Relaxed structures: RhAl

In RhAl, one Al atom in 16 was replaced by Li, Sb or Bi. All runs used one cell of 32 atoms, in which the atoms and the lattice relaxed.

RhAl (Pm-3m), relaxed in HSEsol:
{"group": "Pm-3m", "cell": {"a": 2.951}, "sites": [["Al", "1b", 0.5, 0.5, 0.5], ["Rh", "1a", 0, 0, 0]]}

Li substituting for Al in RhAl (Pm-3m), 1 in 16, relaxed in r2SCAN:
{"group": "Fm-3m", "cell": {"a": 11.885}, "sites": [["Al", "4a", 0, 0, 0], ["Al", "8c", 0.25, 0.25, 0.25], ["Al", "24d", 0, 0.25, 0.25], ["Al", "24e", 0, 0, 0.2533], ["Li", "4b", 0, 0, 0.5], ["Rh", "32f", 0.1244, 0.1244, 0.1244], ["Rh", "32f", 0.1262, 0.1262, 0.3738]]}

Li substituting for Al in RhAl (Pm-3m), 1 in 16, relaxed in PBEsol:
{"group": "Fm-3m", "cell": {"a": 11.862}, "sites": [["Al", "4a", 0, 0, 0], ["Al", "8c", 0.25, 0.25, 0.25], ["Al", "24d", 0, 0.25, 0.25], ["Al", "24e", 0, 0, 0.2536], ["Li", "4b", 0, 0, 0.5], ["Rh", "32f", 0.1244, 0.1244, 0.1244], ["Rh", "32f", 0.1262, 0.1262, 0.3738]]}

Li substituting for Al in RhAl (Pm-3m), 1 in 16, relaxed in r2SCAN+rVV10:
{"group": "Fm-3m", "cell": {"a": 11.858}, "sites": [["Al", "4a", 0, 0, 0], ["Al", "8c", 0.25, 0.25, 0.25], ["Al", "24d", 0, 0.25, 0.25], ["Al", "24e", 0, 0, 0.2533], ["Li", "4b", 0, 0, 0.5], ["Rh", "32f", 0.1244, 0.1244, 0.1244], ["Rh", "32f", 0.1262, 0.1262, 0.3738]]}

Li substituting for Al in RhAl (Pm-3m), 1 in 16, relaxed in HSEsol:
{"group": "Fm-3m", "cell": {"a": 11.776}, "sites": [["Al", "4a", 0, 0, 0], ["Al", "8c", 0.25, 0.25, 0.25], ["Al", "24d", 0, 0.25, 0.25], ["Al", "24e", 0, 0, 0.2539], ["Li", "4b", 0, 0, 0.5], ["Rh", "32f", 0.1244, 0.1244, 0.1244], ["Rh", "32f", 0.1263, 0.1263, 0.3737]]}

Li substituting for Al in RhAl (Pm-3m), 1 in 16, relaxed in HSE06:
{"group": "Fm-3m", "cell": {"a": 11.848}, "sites": [["Al", "4a", 0, 0, 0], ["Al", "8c", 0.25, 0.25, 0.25], ["Al", "24d", 0, 0.25, 0.25], ["Al", "24e", 0, 0, 0.2539], ["Li", "4b", 0, 0, 0.5], ["Rh", "32f", 0.1244, 0.1244, 0.1244], ["Rh", "32f", 0.1264, 0.1264, 0.3736]]}

Sb substituting for Al in RhAl (Pm-3m), 1 in 16, relaxed in r2SCAN:
{"group": "Fm-3m", "cell": {"a": 11.994}, "sites": [["Al", "4a", 0, 0, 0], ["Al", "8c", 0.25, 0.25, 0.25], ["Al", "24d", 0, 0.25, 0.25], ["Al", "24e", 0, 0, 0.2448], ["Rh", "32f", 0.125, 0.125, 0.125], ["Rh", "32f", 0.1263, 0.1263, 0.3737], ["Sb", "4b", 0, 0, 0.5]]}

Sb substituting for Al in RhAl (Pm-3m), 1 in 16, relaxed in PBEsol:
{"group": "Fm-3m", "cell": {"a": 11.971}, "sites": [["Al", "4a", 0, 0, 0], ["Al", "8c", 0.25, 0.25, 0.25], ["Al", "24d", 0, 0.25, 0.25], ["Al", "24e", 0, 0, 0.245], ["Rh", "32f", 0.125, 0.125, 0.125], ["Rh", "32f", 0.1263, 0.1263, 0.3737], ["Sb", "4b", 0, 0, 0.5]]}

Sb substituting for Al in RhAl (Pm-3m), 1 in 16, relaxed in r2SCAN+rVV10:
{"group": "Fm-3m", "cell": {"a": 11.967}, "sites": [["Al", "4a", 0, 0, 0], ["Al", "8c", 0.25, 0.25, 0.25], ["Al", "24d", 0, 0.25, 0.25], ["Al", "24e", 0, 0, 0.2449], ["Rh", "32f", 0.125, 0.125, 0.125], ["Rh", "32f", 0.1263, 0.1263, 0.3737], ["Sb", "4b", 0, 0, 0.5]]}

Sb substituting for Al in RhAl (Pm-3m), 1 in 16, relaxed in HSEsol:
{"group": "Fm-3m", "cell": {"a": 11.883}, "sites": [["Al", "4a", 0, 0, 0], ["Al", "8c", 0.25, 0.25, 0.25], ["Al", "24d", 0, 0.25, 0.25], ["Al", "24e", 0, 0, 0.2449], ["Rh", "32f", 0.1251, 0.1251, 0.1251], ["Rh", "32f", 0.1262, 0.1262, 0.3738], ["Sb", "4b", 0, 0, 0.5]]}

Sb substituting for Al in RhAl (Pm-3m), 1 in 16, relaxed in HSE06:
{"group": "Fm-3m", "cell": {"a": 11.956}, "sites": [["Al", "4a", 0, 0, 0], ["Al", "8c", 0.25, 0.25, 0.25], ["Al", "24d", 0, 0.25, 0.25], ["Al", "24e", 0, 0, 0.2447], ["Rh", "32f", 0.125, 0.125, 0.125], ["Rh", "32f", 0.1263, 0.1263, 0.3737], ["Sb", "4b", 0, 0, 0.5]]}

Bi substituting for Al in RhAl (Pm-3m), 1 in 16, relaxed in r2SCAN:
{"group": "Fm-3m", "cell": {"a": 12.034}, "sites": [["Al", "4a", 0, 0, 0], ["Al", "8c", 0.25, 0.25, 0.25], ["Al", "24d", 0, 0.25, 0.25], ["Al", "24e", 0, 0, 0.2435], ["Bi", "4b", 0, 0, 0.5], ["Rh", "32f", 0.1246, 0.1246, 0.1246], ["Rh", "32f", 0.1282, 0.1282, 0.3718]]}

Bi substituting for Al in RhAl (Pm-3m), 1 in 16, relaxed in PBEsol:
{"group": "Fm-3m", "cell": {"a": 12.01}, "sites": [["Al", "4a", 0, 0, 0], ["Al", "8c", 0.25, 0.25, 0.25], ["Al", "24d", 0, 0.25, 0.25], ["Al", "24e", 0, 0, 0.2438], ["Bi", "4b", 0, 0, 0.5], ["Rh", "32f", 0.1247, 0.1247, 0.1247], ["Rh", "32f", 0.1283, 0.1283, 0.3717]]}

Bi substituting for Al in RhAl (Pm-3m), 1 in 16, relaxed in r2SCAN+rVV10:
{"group": "Fm-3m", "cell": {"a": 12.005}, "sites": [["Al", "4a", 0, 0, 0], ["Al", "8c", 0.25, 0.25, 0.25], ["Al", "24d", 0, 0.25, 0.25], ["Al", "24e", 0, 0, 0.2436], ["Bi", "4b", 0, 0, 0.5], ["Rh", "32f", 0.1247, 0.1247, 0.1247], ["Rh", "32f", 0.1282, 0.1282, 0.3718]]}

Bi substituting for Al in RhAl (Pm-3m), 1 in 16, relaxed in HSEsol:
{"group": "Fm-3m", "cell": {"a": 11.921}, "sites": [["Al", "4a", 0, 0, 0], ["Al", "8c", 0.25, 0.25, 0.25], ["Al", "24d", 0, 0.25, 0.25], ["Al", "24e", 0, 0, 0.2436], ["Bi", "4b", 0, 0, 0.5], ["Rh", "32f", 0.1247, 0.1247, 0.1247], ["Rh", "32f", 0.128, 0.128, 0.372]]}

Bi substituting for Al in RhAl (Pm-3m), 1 in 16, relaxed in HSE06:
{"group": "Fm-3m", "cell": {"a": 11.995}, "sites": [["Al", "4a", 0, 0, 0], ["Al", "8c", 0.25, 0.25, 0.25], ["Al", "24d", 0, 0.25, 0.25], ["Al", "24e", 0, 0, 0.2434], ["Bi", "4b", 0, 0, 0.5], ["Rh", "32f", 0.1246, 0.1246, 0.1246], ["Rh", "32f", 0.1281, 0.1281, 0.3719]]}
